Relaxed structures: SrPdZnGa

In SrPdZnGa, one Sr atom in 8 was replaced by Ba, La or Hf. All runs used one cell of 32 atoms, in which the atoms and the lattice relaxed.

SrPdZnGa (R3m), relaxed in r2SCAN+rVV10:
{"group": "R3m", "cell": {"a": 4.365, "c": 16.304}, "sites": [["Ga", "3a", 0, 0, 0.1951], ["Pd", "3a", 0, 0, 0.8081], ["Sr", "3a", 0, 0, 0.9992], ["Zn", "3a", 0, 0, 0.4786]]}

SrPdZnGa (R3m), relaxed in HSE06:
{"group": "R3m", "cell": {"a": 4.422, "c": 16.498}, "sites": [["Ga", "3a", 0, 0, 0.8064], ["Pd", "3a", 0, 0, 0.1906], ["Sr", "3a", 0, 0, 0.0015], ["Zn", "3a", 0, 0, 0.5205]]}

SrPdZnGa (R3m), relaxed in HISS:
{"group": "R3m", "cell": {"a": 4.415, "c": 16.475}, "sites": [["Ga", "3a", 0, 0, 0.1924], ["Pd", "3a", 0, 0, 0.8094], ["Sr", "3a", 0, 0, 0.9979], ["Zn", "3a", 0, 0, 0.4813]]}

Ba substituting for Sr in SrPdZnGa (R3m), 1 in 8, relaxed in r2SCAN:
{"group": "R3m", "cell": {"a": 8.774, "c": 33.121}, "sites": [["Ba", "3a", 0, 0, 0.0004], ["Ga", "3a", 0, 0, 0.4029], ["Ga", "3a", 0, 0, 0.8994], ["Ga", "9b", 0.0042, 0.5021, 0.4038], ["Ga", "9b", 0.1668, 0.3336, 0.2366], ["Pd", "3a", 0, 0, 0.0979], ["Pd", "3a", 0, 0, 0.5963], ["Pd", "9b", 0.001, 0.5005, 0.0958], ["Pd", "9b", 0.167, 0.334, 0.9279], ["Sr", "3a", 0, 0, 0.5003], ["Sr", "9b", 0.1672, 0.3343, 0.8338], ["Sr", "9b", 0.1678, 0.3355, 0.334], ["Zn", "3a", 0, 0, 0.2617], ["Zn", "3a", 0, 0, 0.7639], ["Zn", "9b", 0.0003, 0.5002, 0.2585], ["Zn", "9b", 0.0004, 0.5002, 0.7607]]}

Ba substituting for Sr in SrPdZnGa (R3m), 1 in 8, relaxed in PBEsol:
{"group": "R3m", "cell": {"a": 8.73, "c": 32.624}, "sites": [["Ba", "3a", 0, 0, 0.0004], ["Ga", "3a", 0, 0, 0.4026], ["Ga", "3a", 0, 0, 0.8997], ["Ga", "9b", 0, 0.5, 0.9028], ["Ga", "9b", 0.004, 0.502, 0.4034], ["Pd", "3a", 0, 0, 0.0975], ["Pd", "3a", 0, 0, 0.5958], ["Pd", "9b", 0.0008, 0.5004, 0.0955], ["Pd", "9b", 0.1669, 0.3338, 0.9278], ["Sr", "3a", 0, 0, 0.5001], ["Sr", "9b", 0.1675, 0.3349, 0.8336], ["Sr", "9b", 0.1677, 0.3354, 0.3336], ["Zn", "3a", 0, 0, 0.2625], ["Zn", "3a", 0, 0, 0.7649], ["Zn", "9b", 0.0003, 0.5002, 0.7614], ["Zn", "9b", 0.0004, 0.5002, 0.2593]]}

Ba substituting for Sr in SrPdZnGa (R3m), 1 in 8, relaxed in HSE06:
{"group": "R3m", "cell": {"a": 8.855, "c": 33.262}, "sites": [["Ba", "3a", 0, 0, 0.0005], ["Ga", "3a", 0, 0, 0.4038], ["Ga", "3a", 0, 0, 0.8995], ["Ga", "9b", 0.004, 0.502, 0.4041], ["Ga", "9b", 0.1667, 0.3334, 0.2373], ["Pd", "3a", 0, 0, 0.0972], ["Pd", "3a", 0, 0, 0.5958], ["Pd", "9b", 0.001, 0.5005, 0.0954], ["Pd", "9b", 0.167, 0.334, 0.9274], ["Sr", "3a", 0, 0, 0.5008], ["Sr", "9b", 0.1671, 0.3341, 0.8341], ["Sr", "9b", 0.1679, 0.3359, 0.3344], ["Zn", "3a", 0, 0, 0.2611], ["Zn", "3a", 0, 0, 0.7638], ["Zn", "9b", 0.0002, 0.5001, 0.2583], ["Zn", "9b", 0.0003, 0.5001, 0.7603]]}

La substituting for Sr in SrPdZnGa (R3m), 1 in 8, relaxed in r2SCAN:
{"group": "R3m", "cell": {"a": 8.77, "c": 32.537}, "sites": [["Ga", "3a", 0, 0, 0.4034], ["Ga", "3a", 0, 0, 0.9022], ["Ga", "9b", 0.0013, 0.5007, 0.9029], ["Ga", "9b", 0.1674, 0.3348, 0.734], ["La", "3a", 0, 0, 0.0001], ["Pd", "3a", 0, 0, 0.0936], ["Pd", "3a", 0, 0, 0.5949], ["Pd", "9b", 0.0014, 0.5007, 0.5974], ["Pd", "9b", 0.1672, 0.3343, 0.4291], ["Sr", "3a", 0, 0, 0.5008], ["Sr", "9b", 0.0006, 0.5003, 0.0008], ["Sr", "9b", 0.0027, 0.5014, 0.5], ["Zn", "3a", 0, 0, 0.2604], ["Zn", "3a", 0, 0, 0.7588], ["Zn", "9b", 0.0007, 0.5003, 0.2626], ["Zn", "9b", 0.1669, 0.3338, 0.0938]]}

La substituting for Sr in SrPdZnGa (R3m), 1 in 8, relaxed in PBEsol:
{"group": "R3m", "cell": {"a": 8.724, "c": 32.039}, "sites": [["Ga", "3a", 0, 0, 0.4029], ["Ga", "3a", 0, 0, 0.9019], ["Ga", "9b", 0.001, 0.5005, 0.9025], ["Ga", "9b", 0.1671, 0.3342, 0.7335], ["La", "3a", 0, 0, 0.9999], ["Pd", "3a", 0, 0, 0.093], ["Pd", "3a", 0, 0, 0.5945], ["Pd", "9b", 0.0014, 0.5007, 0.5974], ["Pd", "9b", 0.1671, 0.3343, 0.4291], ["Sr", "3a", 0, 0, 0.5004], ["Sr", "9b", 0.0013, 0.5006, 0.0006], ["Sr", "9b", 0.0028, 0.5014, 0.4999], ["Zn", "3a", 0, 0, 0.2607], ["Zn", "3a", 0, 0, 0.7597], ["Zn", "9b", 0.0008, 0.5004, 0.2637], ["Zn", "9b", 0.1669, 0.3337, 0.0943]]}

La substituting for Sr in SrPdZnGa (R3m), 1 in 8, relaxed in HSE06:
{"group": "R3m", "cell": {"a": 8.85, "c": 32.608}, "sites": [["Ga", "3a", 0, 0, 0.097], ["Ga", "3a", 0, 0, 0.596], ["Ga", "9b", 0.0016, 0.5008, 0.5992], ["Ga", "9b", 0.1671, 0.3341, 0.4299], ["La", "3a", 0, 0, 0.9991], ["Pd", "3a", 0, 0, 0.4055], ["Pd", "3a", 0, 0, 0.9066], ["Pd", "9b", 0.0011, 0.5005, 0.9046], ["Pd", "9b", 0.1671, 0.3342, 0.7363], ["Sr", "3a", 0, 0, 0.4987], ["Sr", "9b", 0.1672, 0.3343, 0.3322], ["Sr", "9b", 0.1684, 0.3369, 0.8329], ["Zn", "3a", 0, 0, 0.2421], ["Zn", "3a", 0, 0, 0.7404], ["Zn", "9b", 0.0005, 0.5003, 0.2404], ["Zn", "9b", 0.1669, 0.3338, 0.0708]]}

Hf substituting for Sr in SrPdZnGa (R3m), 1 in 8, relaxed in r2SCAN:
{"group": "R3m", "cell": {"a": 8.734, "c": 31.909}, "sites": [["Ga", "3a", 0, 0, 0.4049], ["Ga", "3a", 0, 0, 0.9032], ["Ga", "9b", 0.0011, 0.5006, 0.9036], ["Ga", "9b", 0.1696, 0.3392, 0.7302], ["Hf", "3a", 0, 0, 0.9909], ["Pd", "3a", 0, 0, 0.0776], ["Pd", "3a", 0, 0, 0.5948], ["Pd", "9b", 0.0039, 0.5019, 0.6009], ["Pd", "9b", 0.168, 0.3359, 0.4294], ["Sr", "3a", 0, 0, 0.502], ["Sr", "9b", 0.0076, 0.5038, 0.5001], ["Sr", "9b", 0.0107, 0.5053, 0.0016], ["Zn", "3a", 0, 0, 0.2585], ["Zn", "3a", 0, 0, 0.7491], ["Zn", "9b", 0.0002, 0.5001, 0.2711], ["Zn", "9b", 0.0032, 0.5016, 0.7615]]}

Hf substituting for Sr in SrPdZnGa (R3m), 1 in 8, relaxed in PBEsol:
{"group": "R3m", "cell": {"a": 8.69, "c": 31.333}, "sites": [["Ga", "3a", 0, 0, 0.4046], ["Ga", "3a", 0, 0, 0.9038], ["Ga", "9b", 0.1668, 0.3337, 0.2363], ["Ga", "9b", 0.1704, 0.3408, 0.7285], ["Hf", "3a", 0, 0, 0.9933], ["Pd", "3a", 0, 0, 0.0806], ["Pd", "3a", 0, 0, 0.5954], ["Pd", "9b", 0.003, 0.5015, 0.6002], ["Pd", "9b", 0.1684, 0.3367, 0.4291], ["Sr", "3a", 0, 0, 0.5019], ["Sr", "9b", 0.008, 0.504, 0.4993], ["Sr", "9b", 0.014, 0.507, 0.0013], ["Zn", "3a", 0, 0, 0.2578], ["Zn", "3a", 0, 0, 0.7486], ["Zn", "9b", 0.0022, 0.5011, 0.7621], ["Zn", "9b", 0.167, 0.3339, 0.6066]]}

Hf substituting for Sr in SrPdZnGa (R3m), 1 in 8, relaxed in r2SCAN+rVV10:
{"group": "R3m", "cell": {"a": 8.704, "c": 31.574}, "sites": [["Ga", "3a", 0, 0, 0.4046], ["Ga", "3a", 0, 0, 0.9039], ["Ga", "9b", 0.0007, 0.5004, 0.903], ["Ga", "9b", 0.1705, 0.3411, 0.7291], ["Hf", "3a", 0, 0, 0.9928], ["Pd", "3a", 0, 0, 0.0805], ["Pd", "3a", 0, 0, 0.5954], ["Pd", "9b", 0.0032, 0.5016, 0.6008], ["Pd", "9b", 0.1683, 0.3367, 0.4293], ["Sr", "3a", 0, 0, 0.5021], ["Sr", "9b", 0.0076, 0.5038, 0.4997], ["Sr", "9b", 0.012, 0.506, 0.0014], ["Zn", "3a", 0, 0, 0.2579], ["Zn", "3a", 0, 0, 0.7486], ["Zn", "9b", 0.0021, 0.501, 0.7617], ["Zn", "9b", 0.1668, 0.3336, 0.6051]]}

Hf substituting for Sr in SrPdZnGa (R3m), 1 in 8, relaxed in HSE06:
{"group": "R3m", "cell": {"a": 8.817, "c": 31.824}, "sites": [["Ga", "3a", 0, 0, 0.4049], ["Ga", "3a", 0, 0, 0.9057], ["Ga", "9b", 0.0002, 0.5001, 0.9034], ["Ga", "9b", 0.1712, 0.3424, 0.7292], ["Hf", "3a", 0, 0, 0.9947], ["Pd", "3a", 0, 0, 0.0814], ["Pd", "3a", 0, 0, 0.5951], ["Pd", "9b", 0.0027, 0.5013, 0.6007], ["Pd", "9b", 0.1685, 0.337, 0.4286], ["Sr", "3a", 0, 0, 0.5024], ["Sr", "9b", 0.008, 0.504, 0.5001], ["Sr", "9b", 0.0129, 0.5064, 0.0015], ["Zn", "3a", 0, 0, 0.2576], ["Zn", "3a", 0, 0, 0.7477], ["Zn", "9b", 0.0013, 0.5006, 0.7608], ["Zn", "9b", 0.167, 0.334, 0.6046]]}

Hf substituting for Sr in SrPdZnGa (R3m), 1 in 8, relaxed in HISS:
{"group": "R3m", "cell": {"a": 8.798, "c": 31.788}, "sites": [["Ga", "3a", 0, 0, 0.4052], ["Ga", "3a", 0, 0, 0.9063], ["Ga", "9b", 0.0006, 0.5003, 0.9038], ["Ga", "9b", 0.1712, 0.3423, 0.7298], ["Hf", "3a", 0, 0, 0.9951], ["Pd", "3a", 0, 0, 0.0818], ["Pd", "3a", 0, 0, 0.595], ["Pd", "9b", 0.0024, 0.5012, 0.601], ["Pd", "9b", 0.1687, 0.3374, 0.4286], ["Sr", "3a", 0, 0, 0.5025], ["Sr", "9b", 0.0076, 0.5038, 0.5004], ["Sr", "9b", 0.0123, 0.5061, 0.0017], ["Zn", "3a", 0, 0, 0.2572], ["Zn", "3a", 0, 0, 0.7467], ["Zn", "9b", 0.0008, 0.5004, 0.7599], ["Zn", "9b", 0.167, 0.3339, 0.6037]]}
